Computed properties of CaSnSe2 (P4mm)

CaSnSe2 was derived from PbSnO2 (P4mm; itself made from SnO by substitution) by replacing O by Se, then replacing Pb by Ca.

Method
rev-vdW-DF2: plane-wave DFT (Quantum ESPRESSO), gave the structure
LDA: plane-wave DFT (VASP), relaxed for itself

Computing times, on virtual CPUs of a shared server
Method | k-points | One run
rev-vdW-DF2 (Quantum ESPRESSO) | 7×7×9 | 1.9 min on 6 CPUs
LDA (VASP) | 7×7×9 | not given
r2SCAN (VASP) | 7×7×9 | not given
One run is the wall time to compute the 4-atom cell from scratch, at fixed geometry with those k-points, plus any analysis of its bands, orbitals and charges, which differs between methods.

A machine-learned potential finds that this structure, once disturbed, distorts and gains at least 211 meV per atom. The density of states is a broadened average over interpolated bands, and can be 20% or more from the value at the Fermi level itself. The orbitals' densities at the program's own Fermi level add up to more than the rev-vdW-DF2 density of states. Two such values in three are over 10% too low, and some by half. The Fermi velocity is from interpolated bands, which at times puts it 10 to 20% too low.

Structure
The crystal is tetragonal (P4mm). Its primitive cell in JSON:
{"lattice_angstrom": [[5.1424, 0.0, 0.0], [0.0, 5.1424, 0.0], [0.0, 0.0, 3.7775]], "species": ["Se", "Se", "Sn", "Ca"], "fractional": [[0.5, 0.0, 0.0293], [0.0, 0.5, 0.0293], [0.0, 0.0, 0.3765], [0.5, 0.5, 0.5649]]}

Properties
Formation energy (eV/atom): rev-vdW-DF2 gives −1.080, LDA gives −1.050
Volume per atom (Å³): rev-vdW-DF2 gives 24.97, LDA gives 23.40
Density of states at E_F (states/eV per atom): rev-vdW-DF2 gives 0.11, LDA gives 0.15
Mean Fermi velocity (10⁵ m/s): LDA gives 4.6

It has no band gap in rev-vdW-DF2, and the states at the Fermi level are mainly Se p and Sn p.